Relaxed structures: Zn2GaAl3O8

One point defect at a time was put into Zn2GaAl3O8: O vacancy (site 4 of 8); Al vacancy (site 2 of 3); Zn vacancy (site 2 of 2). The perfect cell has 28 atoms. Its lattice was held, and the atoms relaxed.

Zn2GaAl3O8 (Cm), relaxed in LDA (VASP):
{"group": "Cm", "cell": {"a": 16.953, "b": 3.066, "c": 5.31, "beta": 95.99}, "sites": [["Al", "2a", 0.0069, 0, 0.0028], ["Al", "2a", 0.0071, 0.5, 0.502], ["Al", "2a", 0.1763, 0, 0.3935], ["Ga", "2a", 0.1782, 0.5, 0.8907], ["O", "2a", 0.0586, 0.5, 0.8519], ["O", "2a", 0.0608, 0, 0.3549], ["O", "2a", 0.1745, 0, 0.0664], ["O", "2a", 0.1746, 0.5, 0.5489], ["O", "2a", 0.2896, 0, 0.4316], ["O", "2a", 0.2943, 0.5, 0.9304], ["O", "2a", 0.4517, 0.5, 0.6489], ["O", "2a", 0.4522, 0, 0.1525], ["Zn", "2a", 0.3376, 0.5, 0.6085], ["Zn", "2a", 0.3378, 0, 0.1171]]}

A neutral O vacancy (site 4 of 8) in Zn2GaAl3O8 (Cm), 28-atom cell, relaxed in LDA (VASP):
27
Lattice="-0.5875 -3.0661 5.277 0.5875 -3.0661 -5.277 8.4764 1.533 0.0535" pbc="T T T"
O 1.283 -3.065 -3.417
Al 2.997 -3.067 -3.218
Al 0.334 -1.507 -2.607
O 3.338 -1.597 -2.388
Zn 5.918 -1.751 -2.156
O 7.88 -1.529 -1.765
O 1.128 -4.631 -0.776
O 1.14 -1.505 -0.782
Ga 3.146 -1.525 -0.552
Ga 3.143 -4.607 -0.546
O 5.084 -4.628 -0.36
O 5.078 -1.494 -0.365
Al 0.111 -3.062 0.013
Al 0.037 -0.013 -0.028
O 2.951 -3.066 0.375
O 3.054 0 0.469
Zn 5.646 -3.055 0.646
O 7.581 -3.044 0.841
O 7.597 -0.028 0.829
Zn 5.579 -0.001 0.877
O 0.862 -3.072 1.922
Al 2.831 -3.069 2.109
O 4.711 -3.063 2.356
Al -0.248 -1.568 2.66
O 2.745 -1.473 2.892
Zn 5.288 -1.291 3.102
O 7.26 -1.543 3.482

A neutral Al vacancy (site 2 of 3) in Zn2GaAl3O8 (Cm), 28-atom cell, spin-polarized, relaxed in LDA (VASP):
27
Lattice="-0.5875 -3.0661 5.277 0.5875 -3.0661 -5.277 8.4764 1.533 0.0535" pbc="T T T"
Al 3.3 -3.072 -3.158
O 1.432 -3.064 -3.145
O 5.264 -3.083 -2.993
Al 0.403 -1.541 -2.643
O 3.349 -1.527 -2.339
Zn 5.888 -1.54 -2.021
O 7.762 -1.527 -1.845
O 1.063 -4.415 -0.884
O 1.1 -1.733 -0.892
Ga 2.913 -4.609 -0.564
Ga 2.974 -1.538 -0.56
O 5.076 -4.613 -0.321
O 5.015 -1.51 -0.312
Al 0.091 -3.063 0.002
O 3.058 -3.083 0.379
O 2.867 -0.002 0.385
Zn 5.672 -3.068 0.629
Zn 5.698 0.01 0.646
O 7.512 -2.829 0.967
O 7.531 -0.221 0.966
O 0.934 -3.065 1.885
Al 2.771 -3.064 2.096
O 4.712 -3.047 2.304
Al -0.186 -1.518 2.636
O 2.754 -1.543 2.956
O 7.262 -1.529 3.176
Zn 5.387 -1.525 3.277

A neutral Zn vacancy (site 2 of 2) in Zn2GaAl3O8 (Cm), 28-atom cell, spin-polarized, relaxed in LDA (VASP):
27
Lattice="-0.5875 -3.0661 5.277 0.5875 -3.0661 -5.277 8.4764 1.533 0.0535" pbc="T T T"
O 1.432 -3.051 -3.418
Al 3.339 -3.075 -3.191
O 5.241 -3.17 -3.01
Al 0.374 -4.586 -2.616
Al 0.373 -1.545 -2.621
O 3.322 -1.529 -2.382
O 7.956 -1.532 -1.789
O 1.07 -4.626 -0.754
O 1.109 -1.507 -0.783
Ga 3.033 -4.6 -0.555
Ga 3.133 -1.533 -0.58
O 5.029 -4.6 -0.319
O 5.059 -1.538 -0.263
Al 0.077 -3.068 -0.008
Al 0.119 -0.003 0.018
O 2.911 -3.061 0.353
O 2.943 -0.006 0.36
Zn 5.652 -3.077 0.673
Zn 5.662 0.005 0.665
O 7.582 0.008 0.85
O 7.563 -3.074 0.857
O 0.808 -3.076 1.883
Al 2.711 -3.051 2.079
O 4.627 -2.957 2.259
O 2.605 -1.529 2.931
Zn 5.361 -1.54 3.276
O 7.261 -1.535 3.48
